Computed properties of Cs2AcBiTe4 (P2/m)

Cs2AcBiTe4 was built from K2AcBiSe4 (P2/m) by replacing Se by Te, then replacing K by Cs.

The geometry is from r2SCAN (VASP, 450 eV cutoff) under symmetry constraints. Values from the hybrid HSE06 (VASP) and PBEsol (VASP) follow a separate relaxation.

Computing times, on virtual CPUs of a shared Intel Xeon server
Method | k-points | One run
r2SCAN (VASP) | 4×6×3 | 5.9 min on 2 CPUs
PBEsol (VASP) | 4×6×3 | 4.4 min on 1 CPU
revPBE0 (VASP) | 2×3×2 | 2.7 min on 16 CPUs
HSE06 (VASP) | 2×3×2 | 3.3 min on 16 CPUs
One run is the wall time to compute the 8-atom cell from scratch, at fixed geometry with those k-points, plus any analysis of its bands, orbitals and charges, which differs between methods. Semilocal runs correct the energies, forces and stresses of revPBE0 (VASP) and HSE06 (VASP) for a coarse k-mesh, and a single run's time leaves them out.

Spin-orbit coupling is left out of the properties listed below, though the crystal holds Ac, Bi and Te. The HSE06 k-mesh is coarse, which can put its gap about 0.05 eV off.

Property | Method and value
Band gap (eV) | r2SCAN gives 1.71, HSE06 gives 2.05, PBEsol gives 1.37
Formation energy (eV/atom) | r2SCAN gives −1.249, HSE06 gives −1.191, PBEsol gives −1.022
Volume per atom (Å³) | r2SCAN gives 44.27, HSE06 gives 43.86, PBEsol gives 42.26
Bulk modulus (GPa) | r2SCAN gives 25, PBEsol gives 26
Harmonic-mean hole mass (m_e) | r2SCAN gives 0.59, HSE06 gives 0.60, PBEsol gives 0.50

In r2SCAN the gap is indirect; the valence edge is mainly Te p; the conduction edge is mainly Bi p. revPBE0 typically makes a semiconductor's gap 0.6 eV too wide. The hybrid revPBE0 in the program VASP disagrees on the band gap, giving 2.74 eV.

At 0 K, the machine-learned potential MACE-MPA-0 finds no imaginary vibration in a supercell of 32 atoms.

{"space_group": "P2/m (No. 10)", "abc_angstrom": [8.27, 4.78, 9.377], "angles": [90, 107.15, 90], "sites": [["Cs", "1a", 0, 0, 0], ["Cs", "1e", 0.5, 0.5, 0], ["Te", "2m", 0.2197, 0, 0.6946], ["Te", "2n", 0.2547, 0.5, 0.2993], ["Bi", "1f", 0, 0.5, 0.5], ["Ac", "1g", 0.5, 0, 0.5]]}